Relaxed structures: WMo3S4Se4

Biaxial strain was applied to WMo3S4Se4 in the (0001) plane. Positive strain is tensile. The atoms and the rest of the lattice relaxed, so that the only stress is the imposed one.

WMo3S4Se4 (P3m1), -2.4% biaxial strain in the (0001) plane, relaxed in PBE+D3(BJ) (VASP):
{"group": "P3m1", "cell": {"a": 3.135, "c": 25.08}, "sites": [["Mo", "1a", 0, 0, 0.1344], ["Mo", "1b", "1/3", "2/3", 0.3747], ["Mo", "1b", "1/3", "2/3", 0.8753], ["S", "1a", 0, 0, 0.3121], ["S", "1a", 0, 0, 0.4373], ["S", "1b", "1/3", "2/3", 0.1965], ["S", "1b", "1/3", "2/3", 0.5531], ["Se", "1a", 0, 0, 0.8063], ["Se", "1a", 0, 0, 0.9442], ["Se", "1b", "1/3", "2/3", 0.065], ["Se", "1b", "1/3", "2/3", 0.6856], ["W", "1a", 0, 0, 0.6157]]}

WMo3S4Se4 (P3m1), -1.2% biaxial strain in the (0001) plane, relaxed in PBE+D3(BJ) (VASP):
{"group": "P3m1", "cell": {"a": 3.174, "c": 24.966}, "sites": [["Mo", "1a", 0, 0, 0.1342], ["Mo", "1b", "1/3", "2/3", 0.3747], ["Mo", "1b", "1/3", "2/3", 0.8753], ["S", "1a", 0, 0, 0.3123], ["S", "1a", 0, 0, 0.437], ["S", "1b", "1/3", "2/3", 0.1961], ["S", "1b", "1/3", "2/3", 0.5535], ["Se", "1a", 0, 0, 0.8066], ["Se", "1a", 0, 0, 0.944], ["Se", "1b", "1/3", "2/3", 0.0651], ["Se", "1b", "1/3", "2/3", 0.6854], ["W", "1a", 0, 0, 0.6158]]}

WMo3S4Se4 (P3m1), +1.2% biaxial strain in the (0001) plane, relaxed in PBE+D3(BJ) (VASP):
{"group": "P3m1", "cell": {"a": 3.251, "c": 24.745}, "sites": [["Mo", "1a", 0, 0, 0.134], ["Mo", "1b", "1/3", "2/3", 0.3747], ["Mo", "1b", "1/3", "2/3", 0.8753], ["S", "1a", 0, 0, 0.3128], ["S", "1a", 0, 0, 0.4366], ["S", "1b", "1/3", "2/3", 0.1953], ["S", "1b", "1/3", "2/3", 0.5542], ["Se", "1a", 0, 0, 0.8072], ["Se", "1a", 0, 0, 0.9434], ["Se", "1b", "1/3", "2/3", 0.0654], ["Se", "1b", "1/3", "2/3", 0.685], ["W", "1a", 0, 0, 0.616]]}

WMo3S4Se4 (P3m1), +2.4% biaxial strain in the (0001) plane, relaxed in PBE+D3(BJ) (VASP):
{"group": "P3m1", "cell": {"a": 3.289, "c": 24.641}, "sites": [["Mo", "1a", 0, 0, 0.1339], ["Mo", "1b", "1/3", "2/3", 0.3747], ["Mo", "1b", "1/3", "2/3", 0.8753], ["S", "1a", 0, 0, 0.313], ["S", "1a", 0, 0, 0.4364], ["S", "1b", "1/3", "2/3", 0.195], ["S", "1b", "1/3", "2/3", 0.5546], ["Se", "1a", 0, 0, 0.8075], ["Se", "1a", 0, 0, 0.9432], ["Se", "1b", "1/3", "2/3", 0.0656], ["Se", "1b", "1/3", "2/3", 0.6848], ["W", "1a", 0, 0, 0.6161]]}

WMo3S4Se4 (P3m1), +2.4% biaxial strain in the (0001) plane, other dimensions held, relaxed in PBE+D3(BJ) (VASP):
{"group": "P3m1", "cell": {"a": 3.289, "c": 24.854}, "sites": [["Mo", "1a", 0, 0, 0.1338], ["Mo", "1b", "1/3", "2/3", 0.3747], ["Mo", "1b", "1/3", "2/3", 0.8753], ["S", "1a", 0, 0, 0.3135], ["S", "1a", 0, 0, 0.436], ["S", "1b", "1/3", "2/3", 0.1944], ["S", "1b", "1/3", "2/3", 0.5552], ["Se", "1a", 0, 0, 0.808], ["Se", "1a", 0, 0, 0.9426], ["Se", "1b", "1/3", "2/3", 0.066], ["Se", "1b", "1/3", "2/3", 0.6844], ["W", "1a", 0, 0, 0.6162]]}
